Relaxed structures: Co3Pt3Al2

In Co3Pt3Al2, the spins of the Co atoms were started parallel, alternating in sign from one plane of Co to the next, or absent. The atoms, the lattice and the sizes of the moments relaxed in each state.

Co3Pt3Al2 (Fmmm), spins ferromagnetic, relaxed in PBEsol:
{"group": "Fmmm", "cell": {"a": 7.162, "b": 7.483, "c": 7.738}, "sites": [["Al", "8d", 0.25, 0, 0.25], ["Co", "4a", 0, 0, 0], ["Co", "8e", 0.25, 0.25, 0], ["Pt", "4b", 0, 0, 0.5], ["Pt", "8c", 0, 0.25, 0.25]]}

Co3Pt3Al2 (Fmmm), spins alternating (001) planes, relaxed in PBEsol:
{"group": "Fmmm", "cell": {"a": 7.193, "b": 7.448, "c": 7.678}, "sites": [["Al", "8d", 0.25, 0, 0.25], ["Co", "4a", 0, 0, 0], ["Co", "8e", 0.25, 0.25, 0], ["Pt", "4b", 0, 0, 0.5], ["Pt", "8c", 0, 0.25, 0.25]]}

Co3Pt3Al2 (Fmmm), no spin, relaxed in PBEsol:
{"group": "Fmmm", "cell": {"a": 7.229, "b": 7.469, "c": 7.525}, "sites": [["Al", "8d", 0.25, 0, 0.25], ["Co", "4a", 0, 0, 0], ["Co", "8e", 0.25, 0.25, 0], ["Pt", "4b", 0, 0, 0.5], ["Pt", "8c", 0, 0.25, 0.25]]}
